Relaxed structures: SiGe

Hydrostatic pressure was applied to SiGe. The atoms and the lattice relaxed at each pressure.

SiGe (P3m1), relaxed in PBEsol (GPAW):
{"group": "P3m1", "cell": {"a": 3.931, "c": 9.621}, "sites": [["Ge", "1a", 0, 0, 0.5055], ["Ge", "1c", "2/3", "1/3", 0.1611], ["Ge", "1c", "2/3", "1/3", 0.4164], ["Si", "1a", 0, 0, 0.7557], ["Si", "1b", "1/3", "2/3", 0.078], ["Si", "1b", "1/3", "2/3", 0.8333]]}

SiGe (P3m1), at 1 GPa, relaxed in PBEsol (GPAW):
{"group": "P3m1", "cell": {"a": 3.916, "c": 9.583}, "sites": [["Ge", "1a", 0, 0, 0.5056], ["Ge", "1c", "2/3", "1/3", 0.1611], ["Ge", "1c", "2/3", "1/3", 0.4163], ["Si", "1a", 0, 0, 0.7558], ["Si", "1b", "1/3", "2/3", 0.078], ["Si", "1b", "1/3", "2/3", 0.8332]]}

SiGe (P3m1), at 2 GPa, relaxed in PBEsol (GPAW):
{"group": "P3m1", "cell": {"a": 3.901, "c": 9.546}, "sites": [["Ge", "1a", 0, 0, 0.5056], ["Ge", "1c", "2/3", "1/3", 0.1611], ["Ge", "1c", "2/3", "1/3", 0.4163], ["Si", "1a", 0, 0, 0.7558], ["Si", "1b", "1/3", "2/3", 0.078], ["Si", "1b", "1/3", "2/3", 0.8331]]}

SiGe (P3m1), at 3 GPa, relaxed in PBEsol (GPAW):
{"group": "P3m1", "cell": {"a": 3.887, "c": 9.511}, "sites": [["Ge", "1a", 0, 0, 0.5056], ["Ge", "1c", "2/3", "1/3", 0.1611], ["Ge", "1c", "2/3", "1/3", 0.4163], ["Si", "1a", 0, 0, 0.7558], ["Si", "1b", "1/3", "2/3", 0.0781], ["Si", "1b", "1/3", "2/3", 0.8331]]}
